Relaxed structures from a DFT study of H on Se's site in GeSe2 (I-42d)

They can include metastable forms and reference structures, such as a clean host or a free molecule. Learned potentials proposed many of the starting structures, and made any amorphous part.

A periodic cell (Ge16HSe31, charge +1), relaxed in r2SCAN+rVV10:
48
Lattice="-11.5864 0 0 0 -11.5864 0 -5.7932 -5.7932 9.6418" pbc="T T T"
Ge -5.739 -11.555 0.002
Ge -0.116 -11.493 0.01
Ge -5.737 -5.809 0.043
Se -1.46 -7.323 1.129
H -11.229 -10.156 1.199
Se -4.283 -10.138 1.219
Se -7.178 -7.258 1.243
Se -10.153 -4.355 1.207
Se -4.292 -4.347 1.222
Se -7.171 -1.447 1.175
Se -1.467 -1.402 1.213
Ge -11.706 -8.823 2.341
Ge -5.731 -8.709 2.436
Ge -11.582 -2.883 2.392
Ge -5.736 -2.876 2.399
Se -10.046 -7.501 3.335
Se -10.151 -13.006 3.573
Se -4.323 -13.02 3.638
Se -7.145 -10.204 3.621
Se -4.297 -7.243 3.644
Se -13.021 -4.323 3.6
Se -7.221 -4.3 3.579
Se -13.065 -10.184 3.688
Ge -14.461 -14.463 4.822
Ge -8.648 -8.804 4.785
Ge -8.688 -2.871 4.766
Ge -14.455 -8.645 4.895
Se -7.26 -7.239 5.918
Se -10.14 -4.376 5.911
Se -7.254 -13.041 6.013
Se -10.133 -10.151 6.031
Se -4.312 -4.34 6.016
Se -13.029 -13.029 6.053
Se -4.296 -10.071 6.136
Se -13.002 -7.231 6.117
Ge -8.705 -5.807 7.138
Ge -8.687 -11.598 7.233
Ge -14.452 -11.595 7.291
Ge -14.422 -5.696 7.261
Se -7.235 -15.892 8.299
Se -10.106 -13.041 8.45
Se -7.213 -10.157 8.421
Se -10.087 -7.213 8.431
Se -12.97 -15.867 8.469
Se -15.923 -13.055 8.459
Se -12.99 -10.173 8.488
Se -15.806 -7.024 8.697
Ge -17.37 -11.602 9.637

A periodic cell (Ge16HSe31, charge -1), relaxed in r2SCAN+rVV10:
48
Lattice="-11.5864 0 0 0 -11.5864 0 -5.7932 -5.7932 9.6418" pbc="T T T"
Ge -5.805 -11.545 0.014
Ge -5.779 -5.774 0.002
Ge -0.026 -5.769 0.023
H -10.712 -10.706 0.862
Se -10.121 -4.282 1.148
Se -4.357 -10.118 1.224
Se -7.223 -7.22 1.198
Se -4.338 -4.333 1.214
Se -1.446 -1.483 1.161
Se -7.217 -1.44 1.219
Se -1.346 -7.148 1.346
Ge -11.218 -8.729 2.198
Ge -5.799 -8.669 2.425
Ge -11.587 -2.905 2.381
Ge -5.769 -2.88 2.42
Se -12.93 -10.038 3.484
Se -10.194 -13.018 3.624
Se -4.305 -13.035 3.615
Se -7.35 -10.051 3.559
Se -13.031 -4.345 3.597
Se -7.252 -4.294 3.616
Se -4.361 -7.269 3.671
Se -10.166 -7.108 3.755
Ge -14.388 -8.732 4.747
Ge -14.441 -14.475 4.825
Ge -8.691 -14.424 4.819
Ge -8.707 -8.549 4.828
Se -7.24 -12.993 6.012
Se -4.287 -10.152 5.983
Se -10.117 -10.094 5.998
Se -13.005 -7.221 5.974
Se -4.314 -4.333 6.011
Se -13.016 -13.031 6.053
Se -7.215 -7.229 6.117
Se -10.104 -4.288 6.064
Ge -14.491 -11.606 7.231
Ge -8.676 -11.52 7.211
Ge -14.471 -5.827 7.191
Ge -8.651 -5.734 7.251
Se -15.918 -7.299 8.326
Se -15.957 -13.023 8.45
Se -10.092 -12.976 8.443
Se -13.04 -10.155 8.433
Se -7.205 -10.107 8.399
Se -10.146 -7.166 8.429
Se -13.148 -15.946 8.518
Se -7.188 -15.942 8.491
Ge -17.322 -5.884 9.61

A periodic cell (Ge16HSe31, atomic moments summing to 0.7 μB), relaxed in r2SCAN+rVV10:
48
Lattice="-11.5864 0 0 0 -11.5864 0 -5.7932 -5.7932 9.6418" pbc="T T T"
Ge -5.748 -5.806 0.029
Ge -0.022 -5.811 0.017
Ge -11.557 -11.486 0.055
Se -1.446 -1.435 1.132
H -11.076 -10.163 1.184
Se -4.303 -10.134 1.221
Se -1.438 -7.263 1.239
Se -7.189 -7.249 1.236
Se -4.303 -4.35 1.217
Se -10.162 -4.345 1.193
Se -7.176 -1.449 1.178
Ge -11.561 -8.802 2.328
Ge -5.757 -8.71 2.435
Ge -11.61 -2.877 2.363
Ge -5.742 -2.879 2.401
Se -10.087 -7.339 3.52
Se -10.173 -13.011 3.568
Se -4.31 -13.031 3.63
Se -13.035 -10.156 3.638
Se -7.231 -10.165 3.59
Se -13.019 -4.32 3.608
Se -7.231 -4.299 3.578
Se -4.326 -7.273 3.668
Ge -14.458 -14.474 4.832
Ge -8.659 -8.717 4.808
Ge -8.706 -2.869 4.763
Ge -14.432 -8.69 4.864
Se -10.121 -4.392 5.923
Se -7.269 -13.034 5.992
Se -10.128 -10.132 6.022
Se -7.221 -7.26 6.011
Se -12.99 -7.227 6.043
Se -4.308 -4.349 6.022
Se -13.034 -13.034 6.067
Se -4.304 -10.101 6.11
Ge -8.694 -11.589 7.22
Ge -14.435 -5.768 7.239
Ge -8.657 -5.78 7.18
Ge -14.481 -11.613 7.288
Se -7.227 -15.913 8.375
Se -10.109 -13.037 8.443
Se -7.226 -10.161 8.416
Se -10.115 -7.197 8.403
Se -13.035 -15.907 8.486
Se -15.957 -13.06 8.467
Se -13.022 -10.18 8.488
Se -15.86 -7.154 8.512
Ge -11.543 -17.347 9.639

A periodic cell (Ge16HSe31, charge +1), relaxed in r2SCAN+rVV10:
48
Lattice="-11.5864 0 0 0 -11.5864 0 -5.7932 -5.7932 9.6418" pbc="T T T"
Ge -5.81 -11.512 0.043
Ge -5.78 -5.85 0.014
Se -1.578 -1.583 1.031
Se -10.13 -4.408 1.152
Se -4.336 -4.363 1.162
Se -7.201 -1.428 1.227
Se -4.329 -10.144 1.276
Se -1.34 -7.353 1.261
Se -7.215 -7.272 1.255
H -10.569 -9.661 1.63
Ge -11.637 -2.973 2.266
Ge -5.764 -2.93 2.384
Ge -11.427 -8.706 2.486
Ge -5.761 -8.683 2.473
Se -10.231 -13.016 3.41
Se -4.312 -13.086 3.605
Se -13.031 -4.381 3.567
Se -7.292 -4.32 3.555
Se -12.922 -10.133 3.652
Se -7.205 -10.149 3.676
Se -4.299 -7.264 3.668
Se -10.028 -7.241 3.75
Ge -8.754 -2.819 4.673
Ge -14.41 -8.713 4.845
Ge -14.456 -2.943 4.796
Ge -8.634 -8.756 4.926
Se -10.248 -4.234 5.879
Se -13.026 -13.081 6.007
Se -7.289 -13.081 5.963
Se -4.296 -10.143 6.034
Se -12.976 -7.251 6.05
Se -4.318 -4.401 5.999
Se -10.112 -10.152 6.115
Se -7.256 -7.115 6.224
Ge -14.476 -11.65 7.217
Ge -8.705 -11.688 7.244
Ge -14.417 -5.776 7.214
Ge -8.845 -5.545 7.188
Se -7.144 -16.008 8.424
Se -15.916 -13.119 8.413
Se -7.228 -10.283 8.429
Se -13.019 -10.228 8.425
Se -10.177 -7.092 8.374
Se -13.083 -15.878 8.505
Se -10.119 -13.114 8.487
Se -15.641 -7.187 8.742
Ge -6.281 -6.602 8.742
Ge -17.348 -11.695 9.634

A periodic cell (Ge16HSe31, charge +1), relaxed in r2SCAN+rVV10:
48
Lattice="-11.5864 0 0 0 -11.5864 0 -5.7932 -5.7932 9.6418" pbc="T T T"
Ge -5.817 -11.525 0.011
Ge -5.818 -5.79 0.009
Se -10.177 -4.302 1.122
Se -4.345 -10.115 1.206
Se -7.245 -7.233 1.228
Se -1.477 -7.19 1.234
Se -4.37 -4.323 1.181
Se -1.545 -1.455 1.183
Se -7.226 -1.411 1.22
H -10.829 -9.596 1.433
Ge -5.793 -8.677 2.419
Ge -11.597 -8.648 2.376
Ge -11.621 -2.935 2.376
Ge -5.784 -2.874 2.401
Se -10.232 -12.983 3.524
Se -4.318 -13.026 3.603
Se -13.001 -10.103 3.612
Se -7.254 -10.133 3.595
Se -4.349 -7.25 3.642
Se -10.132 -7.24 3.589
Se -13.063 -4.351 3.601
Se -7.282 -4.29 3.58
Ge -8.747 -14.41 4.733
Ge -14.478 -14.472 4.817
Ge -14.468 -8.689 4.825
Ge -8.71 -8.703 4.789
Se -10.229 -4.251 5.934
Se -7.307 -13.062 6.031
Se -13.052 -13.042 6.05
Se -10.157 -10.141 5.992
Se -4.338 -10.131 6.014
Se -13.017 -7.235 6.028
Se -7.322 -7.18 6.021
Se -4.357 -4.359 5.981
Ge -8.826 -5.709 7.118
Ge -14.514 -11.603 7.235
Ge -8.742 -11.585 7.22
Ge -14.444 -5.737 7.175
Se -7.131 -15.997 8.282
Se -15.988 -13.046 8.424
Se -10.163 -13.021 8.444
Se -13.07 -10.162 8.44
Se -7.272 -10.154 8.399
Se -10.166 -7.155 8.41
Se -13.085 -15.884 8.465
Se -15.666 -7.228 8.65
Ge -6.139 -6.348 9.085
Ge -5.838 -11.59 9.613

A periodic cell (Ge16HSe31, atomic moments summing to 0.7 μB), relaxed in r2SCAN+rVV10:
48
Lattice="-11.5864 0 0 0 -11.5864 0 -5.7932 -5.7932 9.6418" pbc="T T T"
Ge -5.782 -11.566 0.047
Ge -11.605 -5.809 0.04
Ge -5.77 -5.814 0.044
Ge -11.593 -11.52 0.083
H -11.034 -10.331 1.119
Se -4.332 -4.358 1.239
Se -10.154 -4.347 1.217
Se -7.207 -1.461 1.229
Se -1.457 -1.458 1.189
Se -4.332 -10.147 1.267
Se -7.21 -7.253 1.255
Se -1.413 -7.278 1.262
Ge -11.497 -8.786 2.359
Ge -11.609 -2.902 2.404
Ge -5.768 -2.9 2.439
Ge -5.777 -8.704 2.466
Se -10.182 -13.033 3.616
Se -13.021 -10.135 3.641
Se -7.264 -10.144 3.624
Se -10.1 -7.283 3.618
Se -13.028 -4.346 3.637
Se -7.241 -4.324 3.629
Se -4.325 -13.055 3.659
Se -4.34 -7.263 3.685
Ge -8.713 -14.473 4.809
Ge -14.47 -14.497 4.859
Ge -14.437 -8.687 4.867
Ge -8.672 -8.695 4.863
Se -7.274 -13.05 6.034
Se -10.129 -4.401 5.98
Se -13.041 -13.049 6.078
Se -10.135 -10.135 6.057
Se -4.306 -10.112 6.101
Se -7.231 -7.268 6.092
Se -13.015 -7.234 6.085
Se -4.327 -4.361 6.056
Ge -8.68 -5.793 7.247
Ge -14.485 -11.616 7.288
Ge -8.7 -11.594 7.251
Ge -14.458 -5.776 7.28
Se -7.249 -15.923 8.437
Se -7.233 -10.166 8.446
Se -13.068 -15.916 8.539
Se -15.96 -13.055 8.476
Se -10.116 -13.043 8.475
Se -13.031 -10.182 8.491
Se -10.14 -7.214 8.465
Se -15.888 -7.164 8.553

A periodic cell (Ge16HSe31, atomic moments summing to 0.7 μB), relaxed in r2SCAN+rVV10:
48
Lattice="-11.5864 0 0 0 -11.5864 0 -5.7932 -5.7932 9.6418" pbc="T T T"
Ge -5.701 -11.564 0.007
Ge -5.768 -5.789 0.024
Ge -0.055 -5.849 0.021
Se -4.27 -10.133 1.24
Se -7.187 -7.253 1.224
Se -1.49 -7.314 1.195
Se -10.233 -4.377 1.218
Se -4.285 -4.365 1.209
Se -7.093 -1.423 1.268
Se -1.496 -1.399 1.338
H -10.806 -9.7 1.497
Ge -11.609 -8.733 2.392
Ge -5.769 -8.723 2.422
Ge -11.689 -2.943 2.422
Ge -5.701 -2.925 2.44
Se -10.179 -13.043 3.516
Se -7.309 -10.171 3.525
Se -10.181 -7.261 3.575
Se -7.244 -4.318 3.577
Se -4.321 -13.089 3.726
Se -13.033 -10.152 3.651
Se -4.351 -7.287 3.669
Se -13.036 -4.404 3.718
Ge -8.697 -14.429 4.744
Ge -8.731 -8.722 4.737
Ge -14.458 -8.705 4.874
Ge -14.481 -2.965 4.912
Se -7.328 -7.182 5.89
Se -10.192 -4.27 5.91
Se -7.26 -13.058 6.026
Se -10.14 -10.146 6.007
Se -13.066 -13.054 6.098
Se -4.336 -10.103 6.114
Se -13.034 -7.258 6.076
Se -4.341 -4.404 6.13
Ge -8.769 -5.685 7.109
Ge -8.718 -11.612 7.203
Ge -14.503 -11.6 7.3
Ge -14.438 -5.802 7.336
Se -10.129 -7.195 8.343
Se -7.145 -16.183 8.412
Se -10.145 -13.033 8.436
Se -7.251 -10.199 8.41
Se -12.95 -15.908 8.468
Se -15.946 -13.067 8.497
Se -13.044 -10.154 8.491
Ge -6.324 -6.858 8.801
Se -15.553 -6.999 9.036

A periodic cell (Ge16HSe31, charge -1), relaxed in r2SCAN+rVV10:
48
Lattice="-11.5864 0 0 0 -11.5864 0 -5.7932 -5.7932 9.6418" pbc="T T T"
Ge -5.816 -0.022 0
H -10.544 -10.923 0.755
Se -10.111 -4.334 1.129
Se -4.363 -10.164 1.18
Se -7.212 -7.254 1.16
Se -4.344 -4.371 1.207
Se -7.216 -1.512 1.214
Se -1.393 -1.527 1.152
Se -1.39 -7.145 1.278
Ge -11.254 -8.758 2.073
Ge -5.8 -8.713 2.388
Ge -11.558 -2.961 2.382
Ge -5.769 -2.933 2.437
Se -12.913 -10.076 3.428
Se -7.354 -10.097 3.518
Se -10.148 -13.072 3.603
Se -4.292 -13.072 3.599
Se -4.345 -7.324 3.625
Se -12.999 -4.386 3.615
Se -7.23 -4.365 3.636
Se -10.189 -7.156 3.658
Ge -14.37 -8.793 4.701
Ge -8.744 -8.592 4.754
Ge -14.426 -2.924 4.816
Ge -8.675 -2.898 4.823
Se -4.273 -10.218 5.928
Se -12.986 -7.285 5.937
Se -12.991 -13.084 6.047
Se -7.239 -13.042 6.015
Se -10.124 -10.143 5.952
Se -7.243 -7.272 6.042
Se -4.29 -4.388 5.989
Se -10.094 -4.333 6.084
Ge -14.463 -11.631 7.198
Ge -8.671 -11.539 7.184
Ge -14.472 -5.915 7.157
Ge -8.639 -5.796 7.247
Se -15.928 -7.444 8.214
Se -7.186 -10.115 8.344
Se -15.936 -13.034 8.422
Se -10.073 -13.003 8.423
Se -13.017 -10.172 8.4
Se -10.139 -7.223 8.426
Se -13.184 -16.029 8.514
Se -7.139 -16.022 8.483
Ge -17.264 -6.007 9.531
Ge -11.562 -11.596 9.612
Ge -5.824 -11.586 9.621

A periodic cell (Ge16HSe31, atomic moments summing to 0.7 μB), relaxed in r2SCAN+rVV10:
48
Lattice="-11.5864 0 0 0 -11.5864 0 -5.7932 -5.7932 9.6418" pbc="T T T"
Ge -5.68 -11.561 0.005
Ge -5.748 -5.79 0.011
Se -4.239 -10.128 1.226
Se -1.49 -7.288 1.167
Se -7.176 -7.245 1.22
Se -10.223 -4.359 1.188
Se -4.285 -4.33 1.174
Se -7.092 -1.396 1.278
Se -1.484 -1.409 1.324
H -10.809 -9.692 1.46
Ge -11.605 -8.721 2.343
Ge -5.737 -8.712 2.403
Ge -11.682 -2.951 2.415
Ge -5.699 -2.919 2.439
Se -10.168 -13.046 3.497
Se -7.276 -10.158 3.511
Se -10.167 -7.284 3.549
Se -13.018 -10.13 3.625
Se -7.236 -4.334 3.558
Se -4.29 -13.101 3.722
Se -4.345 -7.281 3.679
Se -12.996 -4.419 3.731
Ge -8.706 -8.724 4.732
Ge -8.692 -2.855 4.72
Ge -14.435 -8.692 4.868
Ge -14.453 -2.981 4.914
Se -7.318 -7.156 5.878
Se -10.179 -4.267 5.912
Se -7.253 -13.068 6.001
Se -10.136 -10.139 5.985
Se -13.033 -13.059 6.084
Se -4.309 -10.116 6.081
Se -12.998 -7.239 6.05
Se -4.326 -4.392 6.152
Ge -8.766 -5.69 7.12
Ge -8.707 -11.61 7.171
Ge -14.48 -11.604 7.276
Ge -14.411 -5.806 7.324
Se -7.085 -16.218 8.38
Se -12.912 -15.918 8.436
Se -15.953 -13.055 8.448
Se -10.136 -13.031 8.407
Se -7.254 -10.184 8.39
Se -10.111 -7.211 8.352
Se -13.039 -10.161 8.492
Ge -6.301 -6.913 8.761
Se -15.506 -7.043 9.007
Ge -5.837 -11.625 9.629

A periodic cell (Ge32HSe63, charge +1), relaxed in r2SCAN+rVV10:
96
Lattice="0 -11.5864 -9.6418 -11.5864 0 -9.6418 11.5864 0 -9.6418" pbc="T T T"
Se -1.398 -10.15 -25.387
Ge -2.856 -8.754 -24.147
Se -4.307 -10.171 -22.927
Se 1.424 -10.118 -22.919
Se -1.454 -7.295 -22.911
Ge 2.846 -11.568 -21.708
Ge -8.613 -11.542 -21.712
Ge 8.492 -11.398 -21.7
Ge -2.929 -5.909 -21.697
Se -1.457 -10.178 -20.469
Se 4.277 -10.121 -20.484
Se -4.416 -7.284 -20.489
Se 1.494 -7.272 -20.5
Se -1.477 -4.473 -20.5
Se -7.228 -10.112 -20.442
Ge -5.748 -11.555 -19.265
Ge 5.699 -11.551 -19.255
Ge 0.008 -5.881 -19.306
Ge 5.817 -5.763 -19.225
Se -4.371 -4.311 -18.153
Se -1.568 -1.593 -18.215
Se 1.424 -10.175 -18.056
Se 7.2 -10.151 -18.078
Se -1.446 -7.287 -18.083
Se -7.266 -7.196 -18.088
Se 1.425 -4.386 -18.13
Se -4.344 -10.093 -18.049
Se 4.367 -7.215 -18.042
H -10.679 -9.597 -17.763
Ge -0.051 -2.981 -16.952
Ge -11.53 -8.657 -16.881
Ge -5.835 -8.656 -16.894
Ge -0.02 -8.736 -16.863
Ge 5.8 -8.676 -16.855
Se 1.355 -1.462 -15.785
Se -7.346 -10.081 -15.741
Se -1.522 -10.121 -15.651
Se 4.346 -10.13 -15.676
Se 7.277 -7.274 -15.655
Se -4.397 -7.185 -15.706
Se -1.469 -4.383 -15.677
Se -7.215 -4.315 -15.651
Se 4.34 -4.29 -15.662
Se -4.289 -1.466 -15.714
Se 1.404 -7.285 -15.647
Se -10.194 -7.191 -15.599
Ge 2.896 -8.7 -14.473
Ge -8.72 -8.641 -14.455
Ge -2.937 -8.604 -14.502
Ge -2.885 -2.915 -14.466
Ge 2.833 -2.855 -14.518
Ge 8.741 -2.974 -14.358
Ge -8.658 -2.879 -14.434
Se -4.464 -10.011 -13.332
Se -7.243 -7.224 -13.252
Se 4.317 -7.24 -13.275
Se -4.337 -4.343 -13.255
Se 1.424 -4.341 -13.318
Se -1.442 -1.472 -13.262
Se -7.193 -1.425 -13.259
Se 4.271 -1.41 -13.313
Se 1.462 -10.158 -13.242
Se -1.485 -7.259 -13.213
Se 7.255 -4.364 -13.191
Se -10.091 -4.306 -13.2
Ge 2.873 -5.775 -12.094
Ge -2.883 -0.026 -12.059
Ge -8.658 -5.78 -12.015
Ge -2.898 -5.764 -12.021
Se -1.36 -10.248 -10.869
Se 1.413 -7.202 -10.879
Se 4.32 -4.336 -10.894
Se 1.439 -1.451 -10.853
Se 7.155 -1.352 -10.882
Se -4.335 -7.198 -10.802
Se -7.215 -4.337 -10.805
Se -1.446 -4.322 -10.834
Se -4.344 -1.437 -10.833
Se -9.826 -1.386 -10.535
Ge 11.117 -0.809 -10.488
Ge 5.759 -5.774 -9.676
Ge -0.006 -5.768 -9.631
Ge -0.012 -0.035 -9.627
Se -1.417 -7.247 -8.442
Se -4.308 -4.331 -8.379
Se 1.446 -4.338 -8.417
Se -1.443 -1.466 -8.388
Se 4.309 -1.451 -8.411
Se -7.147 -1.389 -8.333
Ge 5.8 -2.886 -7.251
Ge -5.723 -2.882 -7.161
Ge 0.02 -2.897 -7.192
Se 1.446 -1.451 -5.973
Se -1.365 -4.356 -5.919
Se -4.247 -1.472 -5.91
Se -1.505 -1.329 -3.419

A periodic cell (Ge32HSe63, charge -1), relaxed in r2SCAN+rVV10:
96
Lattice="0 -11.5864 -9.6418 -11.5864 0 -9.6418 11.5864 0 -9.6418" pbc="T T T"
Se -1.372 -10.059 -25.422
Ge -2.822 -8.737 -24.183
Se -4.333 -10.096 -22.907
Se 1.469 -10.1 -22.925
Se -1.453 -7.226 -22.948
Ge -2.925 -11.56 -21.711
Ge 2.88 -11.55 -21.714
Se -1.464 -10.141 -20.493
Se 4.346 -10.147 -20.484
Se -4.362 -7.229 -20.504
Se 1.455 -7.219 -20.496
Se -1.474 -4.37 -20.49
Se -7.385 -10.171 -20.399
Ge -5.83 -11.569 -19.275
Ge -0.013 -11.581 -19.296
Ge 5.799 -11.577 -19.28
Ge -0.003 -5.791 -19.295
Ge 0.051 -0.147 -19.336
H -10.708 -10.771 -18.44
Se -4.393 -10.12 -18.079
Se 1.423 -10.131 -18.088
Se 7.245 -10.145 -18.07
Se -7.252 -7.212 -18.081
Se -1.442 -7.237 -18.086
Se 4.365 -7.236 -18.073
Se 1.433 -4.368 -18.058
Se -4.354 -4.34 -18.098
Se -1.452 -1.53 -18.136
Ge -11.233 -8.772 -17.087
Ge -5.846 -8.69 -16.873
Ge -0.009 -8.687 -16.875
Ge 5.816 -8.677 -16.87
Ge -0.021 -2.917 -16.877
Ge 5.792 -2.895 -16.871
Se -7.363 -10.073 -15.707
Se -1.468 -10.119 -15.675
Se 4.341 -10.121 -15.699
Se -4.384 -7.267 -15.662
Se 1.441 -7.263 -15.658
Se -7.251 -4.334 -15.693
Se 4.33 -4.318 -15.664
Se -4.324 -1.461 -15.696
Se 1.395 -1.452 -15.66
Se 7.232 -7.257 -15.63
Se -1.459 -4.342 -15.648
Se -10.211 -7.139 -15.521
Ge -2.913 -8.685 -14.458
Ge 2.903 -8.703 -14.466
Ge -8.719 -8.555 -14.457
Ge -8.672 -2.888 -14.468
Ge -2.904 -2.893 -14.453
Ge 2.888 -2.869 -14.462
Se 1.455 -10.149 -13.27
Se -1.474 -7.241 -13.257
Se 4.325 -7.234 -13.269
Se -4.345 -4.353 -13.261
Se 1.458 -4.333 -13.256
Se 7.254 -4.333 -13.252
Se -7.218 -1.419 -13.302
Se 4.327 -1.431 -13.254
Se -4.339 -10.134 -13.244
Se -7.197 -7.264 -13.165
Se -10.09 -4.335 -13.245
Se -1.48 -1.444 -13.239
Ge 8.693 -5.82 -12.082
Ge -2.879 -11.569 -12.042
Ge -8.655 -5.786 -12.039
Ge -2.891 -5.776 -12.038
Ge 2.878 -5.807 -12.045
Se -10.163 -1.562 -11.001
Se 4.336 -4.354 -10.864
Se -1.431 -4.319 -10.888
Se -4.386 -1.405 -10.859
Se 1.452 -1.418 -10.856
Se 7.237 -1.425 -10.864
Se -1.397 -10.2 -10.807
Se -4.323 -7.215 -10.82
Se 1.403 -7.212 -10.837
Se -7.241 -4.335 -10.809
Ge 5.785 -5.788 -9.653
Ge -5.782 -5.783 -9.627
Ge -0.06 -5.781 -9.603
Se 1.436 -4.277 -8.511
Se 4.358 -1.456 -8.451
Se -4.345 -4.338 -8.42
Se -7.241 -1.44 -8.41
Se -1.437 -1.429 -8.421
Se -1.364 -7.179 -8.298
Ge 0.005 -2.899 -7.238
Ge 5.797 -2.898 -7.24
Se -1.459 -4.334 -6.042
Se -4.358 -1.456 -6.015
Se 1.443 -1.459 -6.016
Ge -2.893 -2.894 -4.825
Se -1.464 -1.44 -3.62
Ge 2.879 -0.045 -2.433

A periodic cell (Ge32HSe63, charge +1), relaxed in r2SCAN+rVV10:
96
Lattice="0 -11.5864 -9.6418 -11.5864 0 -9.6418 11.5864 0 -9.6418" pbc="T T T"
Se -1.41 -10.115 -25.35
Ge -2.868 -8.701 -24.131
Se -4.312 -10.14 -22.925
Se 1.441 -10.125 -22.924
Se -1.455 -7.24 -22.916
Ge -2.888 -11.584 -21.703
Ge 2.873 -11.573 -21.716
Se -1.448 -10.149 -20.491
Se 4.321 -10.132 -20.507
Se 1.463 -7.253 -20.513
Se -4.37 -7.238 -20.499
Se -1.456 -4.396 -20.516
Se -7.262 -10.098 -20.437
Ge -5.771 -11.556 -19.279
Ge 5.75 -11.565 -19.287
Ge -0.01 -5.839 -19.323
Ge 5.795 -5.787 -19.267
Se -4.351 -10.097 -18.078
Se 1.436 -10.142 -18.081
Se 7.224 -10.148 -18.095
Se -7.248 -7.197 -18.094
Se -1.448 -7.248 -18.084
Se 4.357 -7.243 -18.075
Se 1.418 -4.351 -18.137
Se -4.36 -4.311 -18.126
Se -1.525 -1.479 -18.064
H -10.743 -9.612 -17.789
Ge -5.825 -8.666 -16.897
Ge -0.008 -8.702 -16.884
Ge 5.805 -8.684 -16.878
Ge -0.023 -2.982 -16.879
Se -7.329 -10.102 -15.752
Se -1.482 -10.116 -15.676
Se 4.344 -10.128 -15.691
Se 1.417 -7.258 -15.66
Se 7.257 -7.257 -15.674
Se -4.385 -7.216 -15.69
Se -1.483 -4.378 -15.664
Se -7.226 -4.316 -15.665
Se 4.321 -4.316 -15.69
Se -4.308 -1.456 -15.697
Se 1.376 -1.469 -15.717
Se -10.17 -7.201 -15.647
Ge -8.716 -8.659 -14.483
Ge 2.903 -8.683 -14.492
Ge -2.916 -8.642 -14.5
Ge -2.9 -2.903 -14.453
Ge 2.87 -2.879 -14.489
Ge 8.705 -2.928 -14.466
Se 1.458 -10.155 -13.288
Se -4.408 -10.049 -13.293
Se -7.256 -7.23 -13.278
Se 4.327 -7.242 -13.271
Se -4.342 -4.353 -13.261
Se 1.44 -4.333 -13.278
Se 7.245 -4.335 -13.254
Se -1.453 -1.46 -13.258
Se 4.306 -1.422 -13.302
Se -1.475 -7.27 -13.218
Se -10.118 -4.305 -13.232
Se -7.218 -1.447 -13.247
Ge -3.021 -11.538 -12.131
Ge 2.97 -11.517 -12.099
Ge -8.684 -5.788 -12.055
Ge 2.885 -5.787 -12.075
Ge 8.665 -5.823 -12.076
Ge -2.901 -5.781 -12.035
Se -1.352 -10.234 -10.931
Se 1.416 -7.214 -10.871
Se -1.453 -4.331 -10.852
Se 4.326 -4.339 -10.877
Se -4.357 -1.42 -10.859
Se 1.449 -1.436 -10.857
Se 7.217 -1.404 -10.862
Se -4.352 -7.22 -10.842
Se -7.234 -4.354 -10.845
Se -9.863 -1.446 -10.642
Ge 11.273 -0.561 -10.141
Ge 5.781 -5.77 -9.671
Ge -0.011 -5.771 -9.644
Ge 0 -0.004 -9.647
Se -1.438 -7.234 -8.454
Se -4.343 -4.341 -8.432
Se 1.444 -4.333 -8.447
Se -7.192 -1.409 -8.399
Se -1.436 -1.439 -8.423
Se 4.337 -1.444 -8.439
Ge 0.028 -8.647 -7.25
Ge -5.772 -2.898 -7.221
Ge 0.011 -2.889 -7.233
Ge 5.797 -2.882 -7.249
Se -1.41 -4.344 -6.011
Se -4.315 -1.466 -6.014
Se 1.453 -1.447 -6.022
Ge 2.907 -2.881 -4.821
Se -1.502 -1.388 -3.61

A periodic cell (Ge16HSe31, charge +1), relaxed in r2SCAN+rVV10:
48
Lattice="-11.5864 0 0 0 -11.5864 0 -5.7932 -5.7932 9.6418" pbc="T T T"
Ge -5.804 -11.555 0.011
Ge -5.789 -5.802 0.01
Se -4.342 -10.136 1.202
Se -1.479 -7.253 1.188
Se -7.217 -7.249 1.225
Se -10.18 -4.353 1.153
Se -4.349 -4.349 1.206
Se -1.519 -1.46 1.213
Se -7.197 -1.444 1.23
H -10.847 -9.677 1.428
Ge -11.607 -8.699 2.361
Ge -5.79 -8.706 2.425
Ge -11.599 -2.954 2.396
Ge -5.776 -2.909 2.425
Se -10.196 -13.01 3.53
Se -10.156 -7.264 3.55
Se -4.333 -13.043 3.63
Se -7.279 -10.162 3.568
Se -13.007 -10.142 3.602
Se -4.348 -7.273 3.646
Se -13.047 -4.365 3.608
Se -7.28 -4.327 3.593
Ge -8.725 -14.435 4.753
Ge -14.457 -8.715 4.813
Ge -8.731 -8.721 4.754
Ge -14.473 -2.902 4.819
Se -7.291 -13.056 6.023
Se -10.159 -10.148 5.995
Se -4.312 -10.135 6.045
Se -13.021 -7.26 6.037
Se -7.332 -7.217 5.965
Se -4.335 -4.383 5.986
Se -10.211 -4.278 5.957
Se -13.044 -13.067 6.054
Ge -8.811 -5.766 7.113
Ge -8.727 -11.583 7.213
Ge -14.427 -5.75 7.187
Ge -14.485 -11.615 7.253
Se -7.153 -16.022 8.312
Se -15.957 -13.058 8.442
Se -10.14 -13.031 8.437
Se -13.037 -10.167 8.445
Se -7.249 -10.154 8.392
Se -10.154 -7.195 8.417
Se -13.095 -15.903 8.502
Se -15.698 -7.251 8.619
Ge -6.085 -6.291 9.188
Ge -5.839 -11.615 9.61
